Relaxed structures: CsPO2H2

In CsPO2H2, one P atom in 8 was replaced by N, Si or Sb. All runs used one cell of 48 atoms, in which the atoms and the lattice relaxed.

CsPO2H2 (Pnma), relaxed in r2SCAN (our DFT code) (doubtful: two programs disagree under PBEsol):
{"group": "Pnma", "cell": {"a": 8.393, "b": 6.711, "c": 7.916}, "sites": [["Cs", "4c", 0.1335, 0.25, 0.1387], ["H", "4c", 0.0223, 0.75, 0.4368], ["H", "4c", 0.2397, 0.25, 0.5504], ["O", "8d", 0.1182, 0.0568, 0.7673], ["P", "4c", 0.1134, 0.25, 0.6711]]}

CsPO2H2 (Pnma), relaxed in SG4 (VASP):
{"group": "Pnma", "cell": {"a": 8.645, "b": 6.618, "c": 8.121}, "sites": [["Cs", "4c", 0.1364, 0.25, 0.141], ["H", "4c", 0.026, 0.75, 0.4151], ["H", "4c", 0.2296, 0.25, 0.562], ["O", "8d", 0.1182, 0.0527, 0.7786], ["P", "4c", 0.1104, 0.25, 0.6851]]}

CsPO2H2 (Pnma), relaxed in r2SCAN+rVV10 (our DFT code) (doubtful: it relaxed to a cell whose proportions differ from the given one's by over 8%):
{"group": "Pnma", "cell": {"a": 8.096, "b": 6.725, "c": 7.695}, "sites": [["Cs", "4c", 0.1286, 0.25, 0.1344], ["H", "4c", 0.0182, 0.75, 0.4574], ["H", "4c", 0.2461, 0.75, 0.0393], ["O", "8d", 0.1205, 0.0575, 0.7581], ["P", "4c", 0.1187, 0.25, 0.6587]]}

N substituting for P in CsPO2H2 (Pnma), 1 in 8, relaxed in HSE06 (our DFT code):
48
Lattice="0.0678 6.6302 8.122 0.0678 -6.6302 8.122 8.6621 -6.6302 0.0752" pbc="T T T"
H 2.343 -1.572 0.553
P 3.374 -1.586 1.538
O 7.696 -6.968 1.947
O 3.329 -2.899 2.26
Cs 5.472 -4.973 2.89
H 0.258 -1.705 3.384
H 2.058 -4.973 4.517
H 1.562 1.658 4.77
H 8.619 -4.973 5.213
Cs 3.184 -1.582 5.279
P 1.026 -4.973 5.495
N 0.897 1.658 5.555
O 5.436 -6.267 5.879
O 5.436 -3.678 5.879
O 5.455 0.362 5.94
O 1.055 0.501 6.248
O 1.055 2.815 6.248
O 1.083 -3.678 6.256
P 5.303 -4.973 6.627
Cs 7.589 -8.227 7.01
Cs 7.589 -1.718 7.01
H 4.067 -4.973 7.329
H 4.297 1.658 7.562
H 6.235 -4.973 7.705
H 2.411 -1.743 8.675
H 4.603 -8.177 8.84
H 4.603 -1.768 8.84
Cs 1.285 1.658 9.116
Cs 1.243 -4.973 9.195
P 3.441 -1.73 9.66
O 7.737 -7.017 9.97
O 7.737 -2.928 9.97
O 7.764 -9.607 10.069
O 3.363 -6.937 10.444
O 3.363 -3.008 10.444
O 3.397 -0.416 10.382
P 7.818 -8.283 10.774
P 7.818 -1.663 10.774
Cs 5.652 -4.973 11.078
H 0.325 -1.61 11.506
H 6.796 -8.256 11.765
H 6.796 -1.689 11.765
H 8.595 -4.973 12.872
Cs 3.252 -1.733 13.401
O 5.523 -3.677 14.062
O 1.15 0.363 14.377
P 5.492 -4.973 14.82
H 6.561 -4.973 15.761

N substituting for P in CsPO2H2 (Pnma), 1 in 8, relaxed in PBEsol (our DFT code):
48
Lattice="0.0708 6.5567 7.8404 0.0708 -6.5567 7.8404 8.4563 -6.5567 0.0775" pbc="T T T"
H 2.175 -1.532 0.463
P 3.257 -1.551 1.419
O 7.517 -6.868 1.935
O 3.236 -2.877 2.145
Cs 5.327 -4.918 2.795
H 0.262 -1.688 3.415
H 2.112 -4.918 4.261
H 1.54 1.639 4.484
H 8.366 -4.918 4.94
Cs 3.126 -1.556 5.092
P 1.035 -4.918 5.215
N 0.865 1.639 5.283
O 5.318 -6.222 5.699
O 5.318 -3.613 5.699
O 5.356 0.334 5.781
O 1.069 -3.614 5.987
O 1.026 0.476 5.982
O 1.026 2.802 5.982
P 5.206 -4.918 6.459
Cs 7.434 -8.133 6.79
Cs 7.434 -1.702 6.79
H 3.976 -4.918 7.205
H 6.184 -4.918 7.518
H 4.242 1.639 7.461
H 2.246 -1.746 8.304
H 4.471 -8.066 8.389
H 4.471 -1.769 8.389
Cs 1.204 -4.918 8.843
Cs 1.261 1.639 8.794
P 3.327 -1.727 9.26
O 7.568 -6.916 9.67
O 7.568 -2.92 9.67
O 7.587 -9.524 9.775
O 3.306 -0.402 9.986
O 3.277 -6.822 10.058
O 3.277 -3.013 10.058
P 7.627 -8.188 10.487
P 7.627 -1.647 10.487
Cs 5.523 -4.918 10.718
H 0.333 -1.59 11.255
H 6.564 -8.157 11.46
H 6.564 -1.678 11.46
H 8.414 -4.918 12.269
Cs 3.196 -1.723 12.932
O 5.427 -3.613 13.621
O 1.14 0.336 13.827
P 5.423 -4.918 14.387
H 6.539 -4.918 15.3

N substituting for P in CsPO2H2 (Pnma), 1 in 8, relaxed in r2SCAN (our DFT code):
48
Lattice="0.0566 6.6592 7.8637 0.0566 -6.6592 7.8637 8.3846 -6.6592 0.0631" pbc="T T T"
H 2.132 -1.58 0.441
P 3.211 -1.589 1.378
O 7.455 -7.001 1.985
O 3.199 -2.899 2.112
Cs 5.262 -4.994 2.828
H 0.205 -1.723 3.498
H 2.13 -4.994 4.271
H 1.515 1.665 4.469
H 8.282 -4.994 4.884
Cs 3.105 -1.584 5.081
P 1.039 -4.994 5.187
N 0.836 1.665 5.247
O 5.258 -6.29 5.762
O 5.258 -3.699 5.762
O 5.314 0.369 5.817
O 1.052 -3.7 5.954
O 0.988 0.5 5.951
O 0.988 2.83 5.951
P 5.196 -4.994 6.523
Cs 7.377 -8.271 6.821
Cs 7.377 -1.717 6.821
H 4.033 -4.994 7.344
H 6.229 -4.994 7.508
H 4.215 1.665 7.487
H 2.188 -1.749 8.305
H 4.388 -8.215 8.363
H 4.388 -1.774 8.363
Cs 1.212 1.665 8.805
Cs 1.157 -4.994 8.85
P 3.268 -1.741 9.241
O 7.485 -7.057 9.731
O 7.485 -2.932 9.731
O 7.512 -9.647 9.849
O 3.227 -6.964 10.024
O 3.227 -3.025 10.024
O 3.256 -0.431 9.976
P 7.525 -8.317 10.551
P 7.525 -1.672 10.551
Cs 5.44 -4.994 10.74
H 0.262 -1.606 11.362
H 6.446 -8.286 11.484
H 6.446 -1.703 11.484
H 8.371 -4.994 12.223
Cs 3.162 -1.746 12.944
O 5.371 -3.699 13.681
O 1.109 0.371 13.818
P 5.367 -4.994 14.442
H 6.471 -4.994 15.347

N substituting for P in CsPO2H2 (Pnma), 1 in 8, relaxed in r2SCAN+rVV10 (our DFT code):
48
Lattice="0.0732 6.6391 7.6779 0.0732 -6.6391 7.6779 8.1207 -6.6391 0.0813" pbc="T T T"
H 2.006 -1.576 0.352
P 3.102 -1.589 1.272
O 7.246 -6.974 2.046
O 3.094 -2.898 2.009
Cs 5.083 -4.979 2.822
H 0.228 -1.74 3.545
H 2.12 -4.979 4.066
H 1.478 1.66 4.227
H 7.977 -4.979 4.649
Cs 3.04 -1.574 4.933
P 1.023 -4.979 4.976
N 0.793 1.66 5.001
O 5.102 -6.273 5.707
O 1.033 -3.687 5.748
O 5.102 -3.685 5.707
O 0.941 0.497 5.709
O 0.941 2.822 5.709
O 5.178 0.365 5.755
P 5.08 -4.979 6.473
Cs 7.186 -8.248 6.725
Cs 7.186 -1.71 6.725
H 3.965 -4.979 7.356
H 6.166 -4.979 7.401
H 4.073 1.66 7.425
H 2.08 -1.744 8.029
H 4.281 -8.199 8.055
H 4.281 -1.76 8.055
Cs 1.171 1.66 8.545
Cs 1.126 -4.979 8.601
P 3.175 -1.731 8.95
O 7.276 -7.038 9.581
O 7.276 -2.921 9.581
O 7.319 -9.624 9.724
O 3.149 -6.945 9.736
O 3.149 -3.013 9.736
O 3.167 -0.422 9.687
P 7.315 -8.288 10.417
P 7.315 -1.671 10.417
Cs 5.272 -4.979 10.537
H 0.301 -1.58 11.223
H 6.219 -8.255 11.332
H 6.219 -1.704 11.332
H 8.114 -4.979 11.839
Cs 3.113 -1.746 12.611
O 5.251 -3.685 13.433
O 1.106 0.368 13.426
P 5.244 -4.979 14.197
H 6.346 -4.979 15.107

Si substituting for P in CsPO2H2 (Pnma), 1 in 8, spin-polarized, relaxed in HSE06 (our DFT code):
48
Lattice="-0.0261 6.6988 8.1858 -0.0261 -6.6988 8.1858 8.6563 -6.6988 -0.0283" pbc="T T T"
H 2.383 -1.71 0.461
P 3.402 -1.702 1.454
O 7.658 -7.07 1.819
O 3.326 -2.988 2.226
Cs 5.529 -5.024 2.909
H 0.232 -1.664 3.417
H 1.915 1.675 4.472
H 1.94 -5.024 4.587
H 8.215 -5.024 5.106
Cs 3.144 -1.72 5.197
P 0.923 -5.024 5.587
Si 1.019 1.675 5.683
O 5.364 -6.319 5.901
O 5.364 -3.729 5.901
O 5.29 0.378 5.897
O 0.996 -3.728 6.339
O 1.038 0.261 6.39
O 1.038 3.088 6.39
P 5.296 -5.024 6.656
Cs 7.455 -8.408 7.02
Cs 7.455 -1.64 7.02
H 3.88 1.675 7.304
H 4.125 -5.024 7.462
H 6.316 -5.024 7.651
H 2.357 -1.64 8.647
H 4.548 -8.42 8.836
H 4.548 -1.628 8.836
Cs 1.182 -5.024 9.343
Cs 1.134 1.675 9.423
P 3.376 -1.648 9.64
O 7.632 -9.677 10.005
O 7.615 -7.085 10.024
O 7.615 -2.964 10.024
O 3.317 -7.096 10.38
O 3.317 -2.952 10.38
O 3.3 -0.361 10.412
P 7.691 -8.386 10.768
P 7.691 -1.662 10.768
Cs 5.47 -5.024 11.091
H 0.206 -1.685 11.602
H 6.672 -8.4 11.762
H 6.672 -1.648 11.762
H 8.38 -5.024 12.941
Cs 3.118 -1.629 13.383
O 5.263 -3.728 14.083
O 0.97 0.379 14.525
P 5.112 -5.024 14.823
H 6.011 -5.024 15.928

Si substituting for P in CsPO2H2 (Pnma), 1 in 8, spin-polarized, relaxed in PBEsol (our DFT code):
48
Lattice="-0.0186 6.6429 7.9716 -0.0186 -6.6429 7.9716 8.3594 -6.6429 -0.0206" pbc="T T T"
H 2.237 -1.704 0.385
P 3.292 -1.685 1.366
O 7.397 -6.985 1.783
O 3.244 -2.981 2.148
Cs 5.359 -4.982 2.89
H 0.232 -1.638 3.434
H 1.853 1.661 4.301
H 2.01 -4.982 4.403
H 7.858 -4.982 4.955
Cs 3.05 -1.698 5.043
P 0.952 -4.982 5.384
Si 0.953 1.661 5.54
O 5.233 -6.289 5.787
O 5.233 -3.676 5.787
O 5.113 0.354 5.768
O 1.005 -3.677 6.147
O 1.056 0.241 6.264
O 1.056 3.08 6.264
P 5.226 -4.982 6.552
Cs 7.24 -8.345 6.86
Cs 7.24 -1.619 6.86
H 3.447 1.661 6.899
H 4.105 -4.982 7.452
H 6.333 -4.982 7.475
H 5.525 1.661 7.736
H 2.219 -1.617 8.357
H 4.443 -8.337 8.501
H 4.443 -1.628 8.501
Cs 1.16 -4.982 9.077
Cs 1.123 1.661 9.172
P 3.273 -1.637 9.338
O 7.379 -9.622 9.755
O 7.354 -7.011 9.788
O 7.354 -2.953 9.788
O 3.219 -7.014 10.087
O 3.219 -2.951 10.087
O 3.225 -0.341 10.12
P 7.412 -8.326 10.536
P 7.412 -1.639 10.536
Cs 5.305 -4.982 10.811
H 0.213 -1.684 11.406
H 6.349 -8.349 11.509
H 6.349 -1.615 11.509
H 8.128 -4.982 12.491
Cs 3.032 -1.624 13.014
O 5.095 -3.676 13.74
O 0.986 0.356 14.119
P 4.812 -4.982 14.448

Si substituting for P in CsPO2H2 (Pnma), 1 in 8, spin-polarized, relaxed in r2SCAN (our DFT code):
48
Lattice="-0.0262 6.7491 7.9122 -0.0262 -6.7491 7.9122 8.3578 -6.7491 -0.0285" pbc="T T T"
H 2.117 -1.715 0.382
P 3.206 -1.71 1.301
O 7.362 -7.123 1.832
O 3.188 -3.001 2.074
Cs 5.284 -5.062 2.843
H 0.124 -1.676 3.513
H 2.127 1.687 4.347
H 2.051 -5.062 4.375
H 8.086 -5.062 4.579
Cs 3.076 -1.727 5.009
P 0.967 -5.062 5.305
Si 1.046 1.687 5.411
O 5.139 0.39 5.748
O 5.197 -6.358 5.784
O 5.197 -3.765 5.784
O 0.989 -3.765 6.065
O 1.032 0.275 6.133
O 1.032 3.1 6.133
P 5.198 -5.062 6.545
Cs 7.235 -8.47 6.801
Cs 7.235 -1.654 6.801
H 3.788 1.687 7.221
H 6.307 -5.062 7.445
H 4.105 -5.062 7.458
H 4.291 -8.472 8.323
H 2.091 -1.659 8.294
H 4.291 -1.651 8.323
Cs 1.094 -5.062 9.018
Cs 1.047 1.687 9.098
P 3.18 -1.664 9.214
O 7.336 -9.749 9.745
O 7.315 -7.156 9.75
O 7.315 -2.967 9.75
O 3.172 -7.158 9.967
O 3.172 -2.966 9.967
O 3.161 -0.373 9.987
P 7.343 -8.454 10.509
P 7.343 -1.67 10.509
Cs 5.241 -5.062 10.723
H 6.256 -8.465 11.434
H 0.098 -1.699 11.425
H 6.256 -1.659 11.434
H 8.183 -5.062 12.304
Cs 3.05 -1.648 12.921
O 5.113 -3.765 13.66
O 0.963 0.391 13.977
P 4.991 -5.062 14.41
H 5.941 -5.062 15.475

Si substituting for P in CsPO2H2 (Pnma), 1 in 8, spin-polarized, relaxed in r2SCAN+rVV10 (our DFT code):
48
Lattice="-0.0229 6.7471 7.7193 -0.0229 -6.7471 7.7193 8.091 -6.7471 -0.0252" pbc="T T T"
H 1.979 -1.694 0.284
P 3.085 -1.698 1.185
O 7.119 -7.117 1.856
O 3.074 -2.991 1.956
Cs 5.075 -5.06 2.793
H 0.127 -1.669 3.551
H 2.105 1.687 4.144
H 2.046 -5.06 4.182
H 7.797 -5.06 4.376
Cs 3.002 -1.72 4.852
P 0.949 -5.06 5.101
Si 1.024 1.687 5.208
O 5.03 -6.355 5.693
O 5.03 -3.765 5.693
O 4.995 0.391 5.663
O 0.965 -3.765 5.864
O 1.009 0.277 5.935
O 1.009 3.096 5.935
P 5.036 -5.06 6.456
Cs 7.023 -8.462 6.673
Cs 7.023 -1.658 6.673
H 3.724 1.687 7.21
H 6.157 -5.06 7.343
H 3.954 -5.06 7.38
H 4.158 -8.458 7.995
H 1.956 -1.68 8.003
H 4.158 -1.662 7.995
Cs 1.035 -5.06 8.765
Cs 0.992 1.687 8.844
P 3.062 -1.675 8.904
O 7.096 -9.751 9.575
O 7.082 -7.162 9.576
O 7.082 -2.959 9.576
O 3.072 -7.149 9.667
O 3.072 -2.971 9.667
O 3.051 -0.383 9.675
P 7.096 -8.456 10.341
P 7.096 -1.664 10.341
Cs 5.061 -5.06 10.492
H 5.993 -8.463 11.249
H 5.993 -1.657 11.249
H 0.104 -1.705 11.27
H 7.91 -5.06 11.899
Cs 2.98 -1.654 12.571
O 4.972 -3.765 13.382
O 0.942 0.391 13.583
P 4.889 -5.06 14.141
H 5.897 -5.06 15.154

Sb substituting for P in CsPO2H2 (Pnma), 1 in 8, relaxed in HSE06 (our DFT code):
48
Lattice="0.0411 6.7395 8.1907 0.0411 -6.7395 8.1907 8.6515 -6.7395 0.0451" pbc="T T T"
H 2.276 -1.684 0.598
P 3.326 -1.673 1.559
O 7.665 -7.108 1.923
O 3.302 -2.975 2.308
Cs 5.471 -5.055 2.926
H 0.212 -1.694 3.444
H 2.291 1.685 4.306
H 8.267 -5.055 4.506
H 1.994 -5.055 4.583
Cs 3.226 -1.766 5.322
Sb 1.012 1.685 5.435
P 0.979 -5.055 5.582
O 5.342 0.389 5.945
O 5.472 -6.35 5.952
O 5.472 -3.76 5.952
O 1.052 -3.762 6.341
O 1.084 0.144 6.45
O 1.084 3.226 6.45
P 5.434 -5.055 6.709
Cs 7.517 -8.482 7.117
Cs 7.517 -1.627 7.117
H 4.11 1.685 7.511
H 4.296 -5.055 7.563
H 6.491 -5.055 7.664
H 2.317 -1.686 8.789
H 4.513 -8.395 8.906
H 4.513 -1.715 8.906
Cs 1.221 -5.055 9.285
Cs 1.193 1.685 9.351
P 3.368 -1.696 9.75
O 7.706 -9.741 10.113
O 7.661 -7.147 10.099
O 7.661 -2.962 10.099
O 3.31 -7.119 10.51
O 3.31 -2.99 10.51
O 3.343 -0.395 10.499
P 7.743 -8.438 10.861
P 7.743 -1.671 10.861
Cs 5.539 -5.055 11.146
H 0.253 -1.675 11.635
H 6.711 -8.453 11.842
H 6.711 -1.657 11.842
H 8.496 -5.055 13.018
Cs 3.267 -1.604 13.513
O 5.383 -3.759 14.136
O 1.093 0.392 14.532
P 5.318 -5.055 14.889
H 6.342 -5.055 15.882

Sb substituting for P in CsPO2H2 (Pnma), 1 in 8, relaxed in PBEsol (our DFT code):
48
Lattice="0.0393 6.6604 7.907 0.0393 -6.6604 7.907 8.4329 -6.6604 0.0428" pbc="T T T"
H 2.13 -1.653 0.479
P 3.215 -1.641 1.426
O 7.481 -6.985 1.917
O 3.212 -2.956 2.177
Cs 5.32 -4.995 2.833
H 0.25 -1.667 3.462
H 8.033 -4.995 4.241
H 1.993 -4.995 4.303
Cs 3.149 -1.746 5.113
Sb 1 1.665 5.197
P 0.948 -4.995 5.296
O 5.355 -6.3 5.77
O 5.355 -3.691 5.77
O 5.206 0.36 5.755
O 1.012 -3.693 6.064
O 1.065 0.118 6.233
O 1.065 3.212 6.233
P 5.346 -4.995 6.535
Cs 7.323 -8.39 6.902
Cs 7.323 -1.601 6.902
H 3.936 1.665 7.32
H 4.229 -4.995 7.443
H 6.455 -4.995 7.457
H 2.169 -1.678 8.386
H 4.395 -8.272 8.457
H 4.395 -1.718 8.457
Cs 1.181 -4.995 8.931
Cs 1.155 1.665 9.025
P 3.254 -1.689 9.333
O 7.52 -9.666 9.824
O 7.471 -7.053 9.802
O 7.471 -2.938 9.802
O 3.208 -7.003 10.111
O 3.208 -2.988 10.111
O 3.252 -0.374 10.084
P 7.551 -8.351 10.577
P 7.551 -1.64 10.577
Cs 5.4 -4.995 10.757
H 0.29 -1.664 11.369
H 6.5 -8.364 11.561
H 6.5 -1.626 11.561
H 2.35 -4.995 11.983
H 8.244 -4.995 12.42
Cs 3.188 -1.584 13.02
O 5.245 -3.69 13.662
O 1.052 0.363 13.971
P 5.168 -4.995 14.423
H 6.194 -4.995 15.438

Sb substituting for P in CsPO2H2 (Pnma), 1 in 8, relaxed in r2SCAN (our DFT code):
48
Lattice="0.031 6.7708 7.9355 0.031 -6.7708 7.9355 8.3689 -6.7708 0.0345" pbc="T T T"
H 2.058 -1.673 0.487
P 3.157 -1.664 1.395
O 7.414 -7.129 1.951
O 3.177 -2.97 2.141
Cs 5.25 -5.078 2.843
H 0.179 -1.688 3.535
H 8.03 -5.078 4.215
H 2.044 -5.078 4.332
Cs 3.146 -1.772 5.113
Sb 1.024 1.693 5.208
P 0.971 -5.078 5.274
O 5.32 -6.374 5.82
O 5.32 -3.783 5.82
O 5.168 0.396 5.805
O 1.004 -3.784 6.039
O 1.066 0.152 6.239
O 1.066 3.234 6.239
P 5.304 -5.078 6.581
Cs 7.277 -8.529 6.929
Cs 7.277 -1.627 6.929
H 4.002 1.693 7.43
H 4.192 -5.078 7.473
H 6.392 -5.078 7.506
H 4.29 -8.406 8.427
H 4.29 -1.751 8.427
H 2.089 -1.712 8.423
Cs 1.14 -5.078 8.944
Cs 1.12 1.693 9.067
P 3.188 -1.721 9.331
O 7.445 -9.798 9.886
O 7.399 -7.203 9.864
O 7.399 -2.953 9.864
O 3.165 -7.145 10.106
O 3.165 -3.011 10.106
O 3.208 -0.415 10.077
P 7.451 -8.493 10.636
P 7.451 -1.664 10.636
Cs 5.338 -5.078 10.792
H 0.21 -1.697 11.471
H 6.379 -8.506 11.576
H 6.379 -1.651 11.576
H 2.38 -5.078 12.062
H 8.244 -5.078 12.375
Cs 3.177 -1.613 13.049
O 5.199 -3.782 13.741
O 1.035 0.399 13.974
P 5.164 -5.078 14.501
H 6.233 -5.078 15.45

Sb substituting for P in CsPO2H2 (Pnma), 1 in 8, relaxed in SG4 (VASP):
48
Lattice="0.0307 6.6825 8.1679 0.0307 -6.6825 8.1679 8.5955 -6.6825 0.0342" pbc="T T T"
H 2.26 -1.661 0.582
P 3.305 -1.654 1.565
O 7.612 -7.022 1.897
O 3.271 -2.97 2.31
Cs 5.441 -5.012 2.921
H 0.268 -1.67 3.408
H 2.306 1.671 4.286
H 8.191 -5.012 4.458
H 1.924 -5.012 4.557
Cs 3.181 -1.759 5.283
Sb 1.003 1.671 5.423
P 0.933 -5.012 5.594
O 5.445 -6.317 5.896
O 5.445 -3.706 5.896
O 5.291 0.364 5.893
O 1.031 -3.709 6.355
O 1.069 0.109 6.452
O 1.069 3.232 6.452
P 5.413 -5.012 6.657
Cs 7.445 -8.415 7.109
Cs 7.445 -1.609 7.109
H 3.986 1.671 7.416
H 4.272 -5.012 7.526
H 6.486 -5.012 7.61
H 2.291 -1.681 8.75
H 4.503 -8.312 8.901
H 4.503 -1.712 8.901
Cs 1.208 -5.012 9.263
Cs 1.179 1.671 9.297
P 3.336 -1.687 9.733
O 7.643 -9.684 10.064
O 7.604 -7.07 10.053
O 7.604 -2.954 10.053
O 3.266 -7.037 10.504
O 3.266 -2.987 10.504
O 3.301 -0.371 10.478
P 7.702 -8.372 10.816
P 7.702 -1.652 10.816
Cs 5.5 -5.012 11.121
H 0.298 -1.671 11.576
H 6.688 -8.384 11.83
H 6.688 -1.64 11.83
H 8.35 -5.012 13.03
Cs 3.212 -1.582 13.451
O 5.322 -3.706 14.06
O 1.061 0.368 14.523
P 5.226 -5.012 14.815
H 6.218 -5.012 15.854

Sb substituting for P in CsPO2H2 (Pnma), 1 in 8, relaxed in r2SCAN+rVV10 (our DFT code):
48
Lattice="0.034 6.7594 7.7529 0.034 -6.7594 7.7529 8.1134 -6.7594 0.0379" pbc="T T T"
H 1.939 -1.649 0.385
P 3.046 -1.644 1.285
O 7.19 -7.105 1.981
O 3.075 -2.953 2.026
Cs 5.051 -5.07 2.793
H 0.187 -1.675 3.582
H 2.046 -5.07 4.147
H 7.744 -5.07 4.066
Cs 3.074 -1.764 4.961
Sb 1 1.69 5.043
P 0.952 -5.07 5.067
O 5.176 -6.363 5.728
O 5.176 -3.776 5.728
O 5.024 0.396 5.71
O 0.971 -3.777 5.833
O 1.052 0.155 6.082
O 1.052 3.225 6.082
P 5.158 -5.07 6.492
Cs 7.071 -8.518 6.815
Cs 7.071 -1.621 6.815
H 4.044 -5.07 7.382
H 6.247 -5.07 7.419
H 3.875 1.69 7.351
H 4.175 -8.366 8.126
H 4.175 -1.773 8.126
H 1.973 -1.731 8.138
Cs 1.082 -5.07 8.694
Cs 1.077 1.69 8.845
P 3.08 -1.736 9.038
O 7.224 -9.793 9.734
O 7.187 -7.202 9.703
O 7.187 -2.937 9.703
O 3.061 -7.121 9.825
O 3.061 -3.019 9.825
O 3.109 -0.427 9.779
P 7.223 -8.487 10.484
P 7.223 -1.652 10.484
Cs 5.182 -5.07 10.555
H 0.221 -1.704 11.334
H 6.133 -8.493 11.405
H 6.133 -1.647 11.405
H 2.353 -5.07 11.71
H 7.992 -5.07 11.966
Cs 3.108 -1.616 12.714
O 5.058 -3.775 13.462
O 1.005 0.397 13.586
P 5.03 -5.07 14.226
H 6.112 -5.07 15.164
